Computed properties of FeRuSb4 (P2/m)

This crystal was built from RuSb2 (Pnnm) by making a 1 + 1 superlattice of Ru and Fe (001) planes.

How was it computed?
The geometry is from PBE (VASP, 450 eV cutoff) under symmetry constraints. Values from the machine-learned potential PET-OMat-S follow a separate relaxation.

Computing times, on virtual CPUs of a shared server
Method | k-points | One run
PBE (VASP) | 12×7×6 | 4.1 min on 4 CPUs
PET-OMat-S | n/a | under 1 s on 1 CPU
One run is the wall time to compute the 6-atom cell from scratch, at fixed geometry with those k-points, plus any analysis of its bands, orbitals and charges, which differs between methods.

The density of states is a broadened average over interpolated bands, and can be 20% or more from the value at the Fermi level itself. The orbitals' densities at the program's own Fermi level add up to more than the PBE density of states. Two such values in three are over 10% too low, and some by half. Bulk FeRuSb4 (1 + 1 superlattice) was computed with parallel spins. At its relaxed geometry under PBE, one antiparallel start ends within 15 meV per magnetic atom, so the true order is left open.

What does the calculation predict?
Formation energy (eV/atom): PBE gives −0.128, PET-OMat-S gives −0.118
Spin moment per atom (μB): PBE gives 0.13
Volume per atom (Å³): PBE gives 21.16, PET-OMat-S gives 21.12
Bulk modulus (GPa): PET-OMat-S gives 102
Density of states within 0.4 eV of E_F (states/eV per atom): PBE gives 0.47

It has no band gap in PBE, and the states at the Fermi level are mainly Fe d.

What is known of its stability?
At 0 K, PET-OMat-S finds no imaginary vibration in a supercell of 12 atoms.

Where are the atoms?
{"space_group": "P2/m (No. 10)", "abc_angstrom": [5.906, 3.243, 6.63], "angles": [90, 90.26, 90], "sites": [["Fe", "1a", 0, 0, 0], ["Ru", "1h", 0.5, 0.5, 0.5], ["Sb", "2m", 0.1822, 0, 0.6485], ["Sb", "2n", 0.3034, 0.5, 0.1383]]}